Relaxed structures: Mo2C

In Mo2C, one Mo atom in 18 was replaced by Mg or Co. All runs used one cell of 27 atoms, in which the atoms and the lattice relaxed.

Mg substituting for Mo in Mo2C (P-31m), 1 in 18, relaxed in r2SCAN:
27
Lattice="2.5918 4.5148 -4.7698 2.5918 -4.5148 -4.7698 -5.2253 0 -4.7927" pbc="T T T"
Mo -1.787 -3.022 -10.751
Mo 3.442 0 -10.798
Mo -1.787 3.022 -10.751
Mo 0.878 -1.577 -10.7
Mo -1.754 0 -10.749
Mo 0.878 1.577 -10.7
C 0.02 0 -9.615
C 5.104 0 -9.561
Mo 1.723 0 -8.353
Mo -0.879 -1.455 -8.344
Mo -0.879 1.455 -8.344
C -0.027 -2.96 -7.155
C -2.641 -1.518 -7.178
C -2.641 1.518 -7.178
C -0.027 2.96 -7.155
C 2.592 -1.497 -7.123
C 2.592 1.497 -7.123
Mo -1.696 0 -6.035
Mo 0.867 -1.515 -5.928
Mo 0.867 1.515 -5.928
C -0.034 0 -4.75
Mg -3.47 0 -3.662
Mo 1.683 -2.98 -3.625
Mo -0.887 -1.545 -3.579
Mo 1.707 0 -3.572
Mo -0.887 1.545 -3.579
Mo 1.683 2.98 -3.625

Mg substituting for Mo in Mo2C (P-31m), 1 in 18, relaxed in PBEsol:
27
Lattice="2.5744 4.4834 -4.7494 2.5744 -4.4834 -4.7494 -5.1944 0 -4.7745" pbc="T T T"
Mo -1.781 -3.001 -10.709
Mo 0.865 -1.56 -10.661
Mo -1.744 0 -10.705
Mo 3.414 0 -10.746
Mo 0.865 1.56 -10.661
Mo -1.781 3.001 -10.709
C 0.015 0 -9.569
C 5.073 0 -9.519
Mo -0.875 -1.448 -8.311
Mo 1.71 0 -8.319
Mo -0.875 1.448 -8.311
C -0.027 -2.943 -7.127
C -2.626 -1.504 -7.149
C 2.572 -1.486 -7.095
C -2.626 1.504 -7.149
C 2.572 1.486 -7.095
C -0.027 2.943 -7.127
Mo -1.69 0 -6.009
Mo 0.858 -1.502 -5.904
Mo 0.858 1.502 -5.904
C -0.034 0 -4.732
Mg -3.449 0 -3.65
Mo 1.674 -2.963 -3.604
Mo -0.878 -1.531 -3.563
Mo 1.7 0 -3.559
Mo -0.878 1.531 -3.563
Mo 1.674 2.963 -3.604

Mg substituting for Mo in Mo2C (P-31m), 1 in 18, relaxed in r2SCAN+rVV10:
27
Lattice="2.5875 4.5057 -4.7617 2.5875 -4.5057 -4.7617 -5.2145 0 -4.7835" pbc="T T T"
Mo 3.437 0 -10.778
Mo -1.781 -3.016 -10.729
Mo 0.878 -1.572 -10.681
Mo -1.75 0 -10.727
Mo 0.878 1.572 -10.681
Mo -1.781 3.016 -10.729
C 0.021 0 -9.597
C 5.099 0 -9.543
Mo -0.876 -1.453 -8.331
Mo 1.722 0 -8.339
Mo -0.876 1.453 -8.331
C -2.635 -1.514 -7.165
C -2.635 1.514 -7.165
C -0.026 -2.956 -7.144
C 2.588 -1.495 -7.111
C 2.588 1.495 -7.111
C -0.026 2.956 -7.144
Mo -1.693 0 -6.022
Mo 0.866 -1.512 -5.918
Mo 0.866 1.512 -5.918
C -0.032 0 -4.743
Mg -3.462 0 -3.655
Mo 1.681 -2.974 -3.618
Mo -0.885 -1.541 -3.574
Mo 1.705 0 -3.568
Mo -0.885 1.541 -3.574
Mo 1.681 2.974 -3.618

Mg substituting for Mo in Mo2C (P-31m), 1 in 18, relaxed in HSEsol:
27
Lattice="2.5611 4.4612 -4.7176 2.5611 -4.4612 -4.7176 -5.1635 0 -4.7403" pbc="T T T"
Mo 3.403 0 -10.685
Mo -1.768 -2.988 -10.635
Mo 0.868 -1.56 -10.582
Mo -1.732 0 -10.635
Mo 0.868 1.56 -10.582
Mo -1.768 2.988 -10.635
C 0.022 0 -9.51
C 5.036 0 -9.459
Mo -0.869 -1.433 -8.251
Mo 1.704 0 -8.259
Mo -0.869 1.433 -8.251
C -0.024 -2.92 -7.078
C -2.61 -1.498 -7.097
C -2.61 1.498 -7.097
C -0.024 2.92 -7.078
C 2.56 -1.48 -7.044
C 2.56 1.48 -7.044
Mo -1.676 0 -5.97
Mo 0.859 -1.497 -5.864
Mo 0.859 1.497 -5.864
C -0.034 0 -4.7
Mo 1.663 -2.943 -3.581
Mg -3.433 0 -3.621
Mo 1.663 2.943 -3.581
Mo -0.873 -1.529 -3.54
Mo 1.683 0 -3.531
Mo -0.873 1.529 -3.54

Mg substituting for Mo in Mo2C (P-31m), 1 in 18, relaxed in HSE06:
27
Lattice="2.5736 4.4847 -4.739 2.5736 -4.4847 -4.739 -5.1903 0 -4.7627" pbc="T T T"
Mo -1.778 -3.003 -10.685
Mo -1.742 0 -10.685
Mo 3.419 0 -10.735
Mo -1.778 3.003 -10.685
Mo 0.873 -1.569 -10.63
Mo 0.873 1.569 -10.63
C 0.022 0 -9.555
C 5.058 0 -9.504
Mo -0.874 -1.44 -8.288
Mo 1.712 0 -8.297
Mo -0.874 1.44 -8.288
C -0.025 -2.934 -7.109
C -2.624 -1.506 -7.13
C 2.573 -1.488 -7.076
C -2.624 1.506 -7.13
C 2.573 1.488 -7.076
C -0.025 2.934 -7.109
Mo -1.685 0 -5.998
Mo 0.863 -1.506 -5.891
Mo 0.863 1.506 -5.891
C -0.035 0 -4.721
Mo 1.671 -2.957 -3.598
Mo -0.879 -1.539 -3.556
Mg -3.452 0 -3.638
Mo -0.879 1.539 -3.556
Mo 1.671 2.957 -3.598
Mo 1.69 0 -3.546

Co substituting for Mo in Mo2C (P-31m), 1 in 18, relaxed in r2SCAN:
27
Lattice="2.606 4.5119 -4.7427 2.606 -4.5119 -4.7427 -5.1614 0 -4.715" pbc="T T T"
C 0.16 0 -14.089
Mo -1.676 0 -10.66
Mo 3.496 0 -10.704
Mo -1.692 -3.04 -10.613
Mo 0.925 -1.548 -10.623
Mo 0.925 1.548 -10.623
Mo -1.692 3.04 -10.613
C 0.052 0 -9.508
Mo -0.81 -1.486 -8.271
Mo 1.744 0 -8.273
Mo -0.81 1.486 -8.271
C -0.034 -3.062 -7.174
C -0.034 3.062 -7.174
C -2.576 -1.516 -7.107
C 2.616 -1.53 -7.086
C -2.576 1.516 -7.107
C 2.616 1.53 -7.086
Mo -1.675 0 -5.981
Mo 0.888 -1.519 -5.901
Mo 0.888 1.519 -5.901
C -0.002 0 -4.732
Mo 1.719 -3.01 -3.587
Mo 1.742 0 -3.595
Mo 1.719 3.01 -3.587
Mo -0.866 -1.511 -3.547
Mo -0.866 1.511 -3.547
Co -3.476 0 -3.445

Co substituting for Mo in Mo2C (P-31m), 1 in 18, relaxed in PBEsol:
27
Lattice="2.5881 4.4793 -4.7266 2.5881 -4.4793 -4.7266 -5.1278 0 -4.6999" pbc="T T T"
C 0.149 0 -14.055
Mo 3.477 0 -10.659
Mo -1.68 -3.013 -10.581
Mo 0.914 -1.527 -10.594
Mo -1.665 0 -10.624
Mo 0.914 1.527 -10.594
Mo -1.68 3.013 -10.581
C 0.049 0 -9.465
Mo -0.809 -1.479 -8.246
Mo 1.737 0 -8.245
Mo -0.809 1.479 -8.246
C -0.03 -3.042 -7.148
C -2.559 -1.503 -7.081
C 2.598 -1.517 -7.064
C -2.559 1.503 -7.081
C 2.598 1.517 -7.064
C -0.03 3.042 -7.148
Mo -1.667 0 -5.953
Mo 0.877 -1.511 -5.886
Mo 0.877 1.511 -5.886
C 0.003 0 -4.721
Mo 1.712 -2.99 -3.569
Mo 1.729 0 -3.579
Mo 1.712 2.99 -3.569
Mo -0.857 -1.496 -3.534
Mo -0.857 1.496 -3.534
Co -3.468 0 -3.439

Co substituting for Mo in Mo2C (P-31m), 1 in 18, relaxed in r2SCAN+rVV10:
27
Lattice="2.6013 4.5035 -4.7344 2.6013 -4.5035 -4.7344 -5.1506 0 -4.7058" pbc="T T T"
C 0.162 0 -14.059
Mo 3.491 0 -10.68
Mo -1.687 -3.034 -10.592
Mo 0.926 -1.545 -10.603
Mo -1.674 0 -10.638
Mo 0.926 1.545 -10.603
Mo -1.687 3.034 -10.592
C 0.053 0 -9.491
Mo -0.808 -1.483 -8.257
Mo 1.742 0 -8.259
Mo -0.808 1.483 -8.257
C -0.033 -3.057 -7.161
C -0.033 3.057 -7.161
C -2.571 -1.514 -7.093
C 2.612 -1.528 -7.073
C -2.571 1.514 -7.093
C 2.612 1.528 -7.073
Mo -1.676 0 -5.964
Mo 0.886 -1.517 -5.89
Mo 0.886 1.517 -5.89
C 0 0 -4.725
Mo 1.714 -3.003 -3.582
Mo 1.739 0 -3.589
Mo 1.714 3.003 -3.582
Mo -0.864 -1.507 -3.542
Co -3.458 0 -3.45
Mo -0.864 1.507 -3.542

Co substituting for Mo in Mo2C (P-31m), 1 in 18, relaxed in HSEsol:
27
Lattice="2.5764 4.4637 -4.6803 2.5764 -4.4637 -4.6803 -5.1034 0 -4.6531" pbc="T T T"
C 0.157 0 -13.897
Mo 3.463 0 -10.563
Mo -1.671 -3.005 -10.471
Mo 0.914 -1.531 -10.484
Mo -1.658 0 -10.52
Mo 0.914 1.531 -10.484
Mo -1.671 3.005 -10.471
C 0.055 0 -9.386
Mo -0.798 -1.462 -8.155
Mo 1.724 0 -8.157
Mo -0.798 1.462 -8.155
C -0.037 -3.036 -7.087
C -0.037 3.036 -7.087
C -2.549 -1.502 -7.013
C 2.587 -1.514 -6.99
C -2.549 1.502 -7.013
C 2.587 1.514 -6.99
Mo -1.667 0 -5.897
Mo 0.878 -1.504 -5.826
Mo 0.878 1.504 -5.826
C 0 0 -4.674
Mo 1.692 -2.971 -3.543
Mo -0.852 -1.495 -3.501
Mo 1.718 0 -3.547
Mo -0.852 1.495 -3.501
Mo 1.692 2.971 -3.543
Co -3.423 0 -3.41

Co substituting for Mo in Mo2C (P-31m), 1 in 18, relaxed in HSE06:
27
Lattice="2.5891 4.487 -4.7008 2.5891 -4.487 -4.7008 -5.1321 0 -4.6756" pbc="T T T"
C 0.15 0 -13.962
Mo -1.67 0 -10.568
Mo 3.477 0 -10.613
Mo -1.684 -3.022 -10.52
Mo 0.917 -1.541 -10.531
Mo 0.917 1.541 -10.531
Mo -1.684 3.022 -10.52
C 0.054 0 -9.431
Mo -0.803 -1.468 -8.19
Mo 1.73 0 -8.194
Mo -0.803 1.468 -8.19
C -0.039 -3.049 -7.118
C -0.039 3.049 -7.118
C -2.565 -1.509 -7.046
C 2.599 -1.521 -7.021
C -2.565 1.509 -7.046
C 2.599 1.521 -7.021
Mo 0.882 -1.511 -5.851
Mo -1.677 0 -5.926
Mo 0.882 1.511 -5.851
C -0.003 0 -4.693
Mo 1.699 -2.985 -3.559
Mo 1.726 0 -3.561
Mo 1.699 2.985 -3.559
Mo -0.857 -1.505 -3.517
Mo -0.857 1.505 -3.517
Co -3.44 0 -3.429
